Rb2LiTeH (P4/mmm)

Rb2LiTeH was modelled from Rb2KTeH (P4/mmm) by replacing K by Li.

The geometry is from HSE06 (VASP, 520 eV cutoff) under symmetry constraints. Single-point runs followed with SCAN (GPAW). Values from r2SCAN (VASP) and the machine-learned potential PET-OMat-S follow a separate relaxation.

Computing times, on virtual CPUs of a shared Intel Xeon server
Method | k-points | One run
HSE06 (VASP) | 5×5×5 | not given
r2SCAN (VASP) | 5×5×5 | not given
SCAN (GPAW) | 5×5×5 | 69 s on 2 CPUs
mTASK (VASP) | 5×5×5 | not given
HSE12s (VASP) | 3×3×3 | not given
PET-OMat-S | n/a | under 1 s on 1 CPU
One run is the wall time to compute the 5-atom cell from scratch, at fixed geometry with those k-points, plus any analysis of its bands, orbitals and charges, which differs between methods. Semilocal runs correct the energies, forces and stresses of HSE06 (VASP) for a coarse k-mesh, and a single run's time leaves them out.

A machine-learned potential finds that this structure, once disturbed, distorts and gains at least 146 meV per atom. Spin-orbit coupling is left out of the properties listed below, though the crystal holds Te.

Property | Method and value
Band gap (eV) | HSE06 gives 1.38, r2SCAN gives 1.17, SCAN gives 1.04
Formation energy (eV/atom) | HSE06 gives −0.592, r2SCAN gives −0.678, PET-OMat-S gives −0.530
Volume per atom (Å³) | HSE06 gives 30.34, r2SCAN gives 30.34, PET-OMat-S gives 30.71
Bulk modulus (GPa) | PET-OMat-S gives 16
Harmonic-mean electron mass (m_e) | r2SCAN gives 0.504
Harmonic-mean hole mass (m_e) | r2SCAN gives 0.64

In HSE06 the gap is indirect; the valence edge is mainly Te p. mTASK in the program VASP disagrees on the band gap, giving 3.35 eV. Local-orbital LDA in the program SIESTA disagrees on the band gap, giving 0.55 eV.

At 0 K, PBEsol in the program Quantum ESPRESSO finds it unstable, with imaginary vibration at the zone centre (down to 462i cm⁻¹).

The crystal is tetragonal (P4/mmm). Its primitive cell in extended XYZ format, in Å:
5
Lattice="5.6298 0 0 0 5.6298 0 0 0 4.7869" pbc="T T T"
H 0 0 2.393
Li 0 0 0
Rb 0 2.815 2.393
Rb 2.815 0 2.393
Te 2.815 2.815 0

Rb has 2 H at 2.81 and 4 Te at 3.69 Å.